Relaxed structures: CoNi2Sn4

Films of CoNi2Sn4 were cut with (001) or (110) faces. Each has the bulk's composition, and bare surfaces. Indices refer to the conventional cell of the ordered crystal (C2/m). The in-plane lattice was held at the bulk's, and all atoms relaxed.

The (110) surface of CoNi2Sn4 (C2/m), 7.6 Å film, relaxed in r2SCAN:
14
Lattice="5.2175 0.0047 0 -1.6008 6.2229 0 0 0 20.0073" pbc="T T F"
Sn 2.244 5.925 6.612
Sn 3.605 3.103 7.397
Ni 1.031 3.673 7.47
Co -0.027 1.327 8.043
Sn -0.109 5.658 8.639
Ni 2.604 5.047 9.051
Sn 1.348 2.722 9.801
Sn 3.873 1.167 10.206
Ni 1.017 5.064 10.956
Sn 3.729 4.453 11.368
Co 0.031 2.557 11.965
Ni 4.19 0.216 12.537
Sn 1.616 0.785 12.61
Sn 1.376 4.186 13.396

The (110) surface of CoNi2Sn4 (C2/m), 7.6 Å film, relaxed in PBEsol:
14
Lattice="5.1982 0 0 -1.6004 6.1883 0 0 0 20.0073" pbc="T T F"
Sn 2.228 5.911 6.634
Sn 3.57 3.072 7.418
Ni 1.019 3.641 7.478
Co -0.001 1.339 8.037
Sn -0.111 5.631 8.652
Ni 2.589 5.006 9.051
Sn 1.334 2.707 9.819
Sn 3.865 1.154 10.189
Ni 1.009 5.043 10.957
Sn 3.709 4.419 11.356
Co 0.001 2.522 11.971
Ni 4.179 0.22 12.53
Sn 1.629 0.789 12.589
Sn 1.369 4.138 13.374
